Relaxed structures: C6H3I2NSe3

A uniaxial stress strained C6H3I2NSe3 along [010]. Positive strain is tensile. The atoms and the rest of the lattice relaxed, so that the only stress is the imposed one.

C6H3I2NSe3 (P-1), -1.5% uniaxial strain along [010], relaxed in r2SCAN+D3(BJ) (our DFT code):
{"group": "P-1", "cell": {"a": 7.28, "b": 7.988, "c": 10.032, "alpha": 72.84, "beta": 76.61, "gamma": 85.32}, "sites": [["C", "2i", 0.2946, 0.6498, 0.7231], ["C", "2i", 0.3462, 0.493, 0.3203], ["C", "2i", 0.3467, 0.5176, 0.8327], ["C", "2i", 0.3995, 0.3569, 0.4265], ["C", "2i", 0.4158, 0.7143, 0.5887], ["C", "2i", 0.4746, 0.563, 0.1911], ["H", "2i", 0.2066, 0.551, 0.3387], ["H", "2i", 0.2492, 0.4725, 0.9347], ["H", "2i", 0.4992, 0.1115, 0.6641], ["I", "2i", 0.0143, 0.7436, 0.7637], ["I", "2i", 0.1856, 0.2714, 0.6119], ["N", "2i", 0.4382, 0.7156, 0.0914], ["Se", "2i", 0.2044, 0.81, 0.087], ["Se", "2i", 0.3194, 0.8777, 0.4406], ["Se", "2i", 0.3559, 0.1021, 0.9894]]}

C6H3I2NSe3 (P-1), -1.5% uniaxial strain along [010], relaxed in rVV10 (our DFT code):
{"group": "P-1", "cell": {"a": 7.275, "b": 7.994, "c": 9.876, "alpha": 73.53, "beta": 76.81, "gamma": 85.53}, "sites": [["C", "2i", 0.2947, 0.6534, 0.7214], ["C", "2i", 0.3431, 0.488, 0.3202], ["C", "2i", 0.3463, 0.5226, 0.8332], ["C", "2i", 0.3964, 0.3531, 0.4285], ["C", "2i", 0.4178, 0.7175, 0.5858], ["C", "2i", 0.4732, 0.5578, 0.1893], ["H", "2i", 0.2022, 0.5454, 0.3379], ["H", "2i", 0.2473, 0.4776, 0.9364], ["H", "2i", 0.4949, 0.1103, 0.6739], ["I", "2i", 0.0097, 0.7464, 0.7625], ["I", "2i", 0.1768, 0.2675, 0.6166], ["N", "2i", 0.4381, 0.7092, 0.0873], ["Se", "2i", 0.1995, 0.8061, 0.0837], ["Se", "2i", 0.3205, 0.8801, 0.433], ["Se", "2i", 0.3491, 0.1059, 0.9945]]}

C6H3I2NSe3 (P-1), -1.5% uniaxial strain along [010], relaxed in HSE06+D3 (VASP):
{"group": "P-1", "cell": {"a": 7.331, "b": 8.243, "c": 10.652, "alpha": 69.9, "beta": 73.3, "gamma": 84.91}, "sites": [["C", "2i", 0.2848, 0.6391, 0.7208], ["C", "2i", 0.3307, 0.5045, 0.8268], ["C", "2i", 0.3548, 0.497, 0.3239], ["C", "2i", 0.4021, 0.3604, 0.4279], ["C", "2i", 0.4134, 0.7083, 0.5893], ["C", "2i", 0.4893, 0.5701, 0.1966], ["H", "2i", 0.2142, 0.5522, 0.3425], ["H", "2i", 0.2279, 0.4558, 0.9274], ["H", "2i", 0.4881, 0.1007, 0.6551], ["I", "2i", 0.009, 0.7351, 0.7637], ["I", "2i", 0.1819, 0.27, 0.6108], ["N", "2i", 0.4551, 0.7206, 0.0967], ["Se", "2i", 0.2242, 0.7907, 0.0747], ["Se", "2i", 0.3252, 0.878, 0.4486], ["Se", "2i", 0.3569, 0.0874, 0.9757]]}

C6H3I2NSe3 (P-1), +1.5% uniaxial strain along [010], relaxed in r2SCAN+D3(BJ) (our DFT code):
{"group": "P-1", "cell": {"a": 7.232, "b": 8.232, "c": 10.004, "alpha": 71.61, "beta": 76.57, "gamma": 84.99}, "sites": [["C", "2i", 0.2919, 0.6441, 0.7228], ["C", "2i", 0.3421, 0.5098, 0.8328], ["C", "2i", 0.3476, 0.4977, 0.3199], ["C", "2i", 0.3992, 0.36, 0.4265], ["C", "2i", 0.4157, 0.7114, 0.5884], ["C", "2i", 0.4783, 0.5693, 0.1906], ["H", "2i", 0.2075, 0.5549, 0.338], ["H", "2i", 0.2427, 0.4629, 0.9351], ["H", "2i", 0.4943, 0.1063, 0.6645], ["I", "2i", 0.012, 0.7406, 0.7632], ["I", "2i", 0.1817, 0.2709, 0.6118], ["N", "2i", 0.4424, 0.721, 0.09], ["Se", "2i", 0.2065, 0.8111, 0.082], ["Se", "2i", 0.3219, 0.8798, 0.4398], ["Se", "2i", 0.3531, 0.0987, 0.9882]]}

C6H3I2NSe3 (P-1), +1.5% uniaxial strain along [010], relaxed in rVV10 (our DFT code):
{"group": "P-1", "cell": {"a": 7.216, "b": 8.237, "c": 9.825, "alpha": 72.29, "beta": 76.89, "gamma": 85.47}, "sites": [["C", "2i", 0.2922, 0.6483, 0.7218], ["C", "2i", 0.3414, 0.5154, 0.8344], ["C", "2i", 0.3448, 0.4925, 0.3189], ["C", "2i", 0.3958, 0.3561, 0.4281], ["C", "2i", 0.4182, 0.7149, 0.5858], ["C", "2i", 0.4775, 0.5638, 0.1876], ["H", "2i", 0.2035, 0.5495, 0.3364], ["H", "2i", 0.2404, 0.4687, 0.9381], ["H", "2i", 0.4889, 0.1055, 0.6748], ["I", "2i", 0.0079, 0.7446, 0.7619], ["I", "2i", 0.1726, 0.2679, 0.6168], ["N", "2i", 0.4434, 0.7144, 0.0843], ["Se", "2i", 0.2024, 0.8063, 0.0774], ["Se", "2i", 0.324, 0.8824, 0.4318], ["Se", "2i", 0.3449, 0.1017, 0.9948]]}

C6H3I2NSe3 (P-1), +1.5% uniaxial strain along [010], relaxed in HSE06+D3 (VASP):
{"group": "P-1", "cell": {"a": 7.265, "b": 8.498, "c": 10.655, "alpha": 68.59, "beta": 73.57, "gamma": 84.61}, "sites": [["C", "2i", 0.2815, 0.6341, 0.72], ["C", "2i", 0.3263, 0.4973, 0.826], ["C", "2i", 0.3566, 0.5012, 0.3242], ["C", "2i", 0.4029, 0.3628, 0.4282], ["C", "2i", 0.412, 0.7062, 0.5887], ["C", "2i", 0.4927, 0.5762, 0.1971], ["H", "2i", 0.2153, 0.5559, 0.3427], ["H", "2i", 0.2222, 0.4466, 0.9265], ["H", "2i", 0.4856, 0.0954, 0.6549], ["I", "2i", 0.0051, 0.7307, 0.7623], ["I", "2i", 0.18, 0.269, 0.6107], ["N", "2i", 0.4581, 0.726, 0.0966], ["Se", "2i", 0.2253, 0.7939, 0.0723], ["Se", "2i", 0.3254, 0.8806, 0.448], ["Se", "2i", 0.3551, 0.0851, 0.9746]]}

C6H3I2NSe3 (P-1), +3% uniaxial strain along [010], relaxed in r2SCAN+D3(BJ) (our DFT code):
{"group": "P-1", "cell": {"a": 7.199, "b": 8.354, "c": 9.995, "alpha": 71.04, "beta": 76.76, "gamma": 84.72}, "sites": [["C", "2i", 0.2909, 0.6417, 0.7234], ["C", "2i", 0.341, 0.5064, 0.8332], ["C", "2i", 0.3481, 0.5006, 0.3197], ["C", "2i", 0.3996, 0.362, 0.4261], ["C", "2i", 0.415, 0.71, 0.5889], ["C", "2i", 0.4791, 0.5726, 0.1904], ["H", "2i", 0.2076, 0.5578, 0.338], ["H", "2i", 0.2414, 0.4589, 0.9355], ["H", "2i", 0.4945, 0.1048, 0.6636], ["I", "2i", 0.0108, 0.7394, 0.7639], ["I", "2i", 0.1816, 0.2718, 0.6113], ["N", "2i", 0.4428, 0.7241, 0.0898], ["Se", "2i", 0.2057, 0.8141, 0.0816], ["Se", "2i", 0.3211, 0.8806, 0.4407], ["Se", "2i", 0.3522, 0.0981, 0.9885]]}

C6H3I2NSe3 (P-1), +3% uniaxial strain along [010], relaxed in rVV10 (our DFT code):
{"group": "P-1", "cell": {"a": 7.177, "b": 8.359, "c": 9.815, "alpha": 71.62, "beta": 77.12, "gamma": 85.42}, "sites": [["C", "2i", 0.2915, 0.6461, 0.7223], ["C", "2i", 0.3401, 0.5122, 0.8351], ["C", "2i", 0.3454, 0.495, 0.3183], ["C", "2i", 0.3958, 0.3579, 0.4276], ["C", "2i", 0.418, 0.7136, 0.5862], ["C", "2i", 0.4787, 0.5668, 0.1868], ["H", "2i", 0.2039, 0.552, 0.3357], ["H", "2i", 0.2387, 0.4649, 0.9389], ["H", "2i", 0.4874, 0.1033, 0.6743], ["I", "2i", 0.0072, 0.7437, 0.762], ["I", "2i", 0.1717, 0.2687, 0.6165], ["N", "2i", 0.4446, 0.7171, 0.0831], ["Se", "2i", 0.2023, 0.8079, 0.0755], ["Se", "2i", 0.3244, 0.8833, 0.4318], ["Se", "2i", 0.3431, 0.1005, 0.9955]]}

C6H3I2NSe3 (P-1), +3% uniaxial strain along [010], relaxed in HSE06+D3 (VASP):
{"group": "P-1", "cell": {"a": 7.25, "b": 8.628, "c": 10.688, "alpha": 67.81, "beta": 73.38, "gamma": 84.34}, "sites": [["C", "2i", 0.2792, 0.6314, 0.7192], ["C", "2i", 0.3228, 0.4936, 0.8253], ["C", "2i", 0.358, 0.5026, 0.3245], ["C", "2i", 0.4033, 0.3636, 0.4286], ["C", "2i", 0.4112, 0.7052, 0.5882], ["C", "2i", 0.4954, 0.5788, 0.1974], ["H", "2i", 0.2163, 0.5567, 0.3427], ["H", "2i", 0.2174, 0.4417, 0.9256], ["H", "2i", 0.4834, 0.0923, 0.6549], ["I", "2i", 0.0024, 0.7279, 0.7614], ["I", "2i", 0.1786, 0.268, 0.611], ["N", "2i", 0.461, 0.7283, 0.0965], ["Se", "2i", 0.2279, 0.7943, 0.0706], ["Se", "2i", 0.3262, 0.882, 0.4476], ["Se", "2i", 0.3543, 0.0834, 0.9735]]}

C6H3I2NSe3 (P-1), +3% uniaxial strain along [010], other dimensions held, relaxed in r2SCAN+D3(BJ) (our DFT code):
{"group": "P-1", "cell": {"a": 7.255, "b": 8.363, "c": 10.022, "alpha": 71.76, "beta": 76.72, "gamma": 84.89}, "sites": [["C", "2i", 0.2929, 0.6386, 0.7252], ["C", "2i", 0.3428, 0.5041, 0.8331], ["C", "2i", 0.3483, 0.5022, 0.3195], ["C", "2i", 0.3995, 0.3643, 0.4239], ["C", "2i", 0.4162, 0.7067, 0.5917], ["C", "2i", 0.4786, 0.5745, 0.1913], ["H", "2i", 0.2086, 0.5586, 0.3384], ["H", "2i", 0.244, 0.4568, 0.9347], ["H", "2i", 0.4958, 0.1115, 0.6592], ["I", "2i", 0.0151, 0.7365, 0.767], ["I", "2i", 0.1828, 0.2731, 0.6075], ["N", "2i", 0.4426, 0.725, 0.0924], ["Se", "2i", 0.2078, 0.8153, 0.086], ["Se", "2i", 0.3223, 0.876, 0.4458], ["Se", "2i", 0.3529, 0.0971, 0.9882]]}

C6H3I2NSe3 (P-1), +3% uniaxial strain along [010], other dimensions held, relaxed in rVV10 (our DFT code):
{"group": "P-1", "cell": {"a": 7.25, "b": 8.369, "c": 9.863, "alpha": 72.38, "beta": 76.8, "gamma": 85.35}, "sites": [["C", "2i", 0.2925, 0.6429, 0.7248], ["C", "2i", 0.3415, 0.5099, 0.8352], ["C", "2i", 0.3461, 0.4961, 0.3186], ["C", "2i", 0.3969, 0.3597, 0.4255], ["C", "2i", 0.4177, 0.7104, 0.5896], ["C", "2i", 0.4781, 0.5684, 0.1883], ["H", "2i", 0.2051, 0.5519, 0.3372], ["H", "2i", 0.2412, 0.4628, 0.9384], ["H", "2i", 0.4912, 0.1093, 0.6688], ["I", "2i", 0.0101, 0.7401, 0.7668], ["I", "2i", 0.1745, 0.2694, 0.6129], ["N", "2i", 0.4435, 0.7175, 0.087], ["Se", "2i", 0.2034, 0.809, 0.0819], ["Se", "2i", 0.3233, 0.8784, 0.4385], ["Se", "2i", 0.3461, 0.0989, 0.9936]]}

C6H3I2NSe3 (P-1), +3% uniaxial strain along [010], other dimensions held, relaxed in HSE06+D3 (VASP):
{"group": "P-1", "cell": {"a": 7.29, "b": 8.633, "c": 10.713, "alpha": 68.59, "beta": 73.17, "gamma": 84.61}, "sites": [["C", "2i", 0.2814, 0.6272, 0.721], ["C", "2i", 0.3247, 0.4902, 0.8251], ["C", "2i", 0.3572, 0.505, 0.3249], ["C", "2i", 0.4021, 0.3666, 0.427], ["C", "2i", 0.4131, 0.7011, 0.5908], ["C", "2i", 0.4943, 0.5814, 0.1987], ["H", "2i", 0.2159, 0.5581, 0.3441], ["H", "2i", 0.2197, 0.4386, 0.9249], ["H", "2i", 0.4819, 0.0977, 0.6496], ["I", "2i", 0.0061, 0.7232, 0.7648], ["I", "2i", 0.1777, 0.2699, 0.6081], ["N", "2i", 0.4597, 0.7296, 0.0996], ["Se", "2i", 0.2274, 0.7941, 0.0752], ["Se", "2i", 0.3284, 0.8763, 0.4527], ["Se", "2i", 0.3556, 0.0816, 0.9731]]}
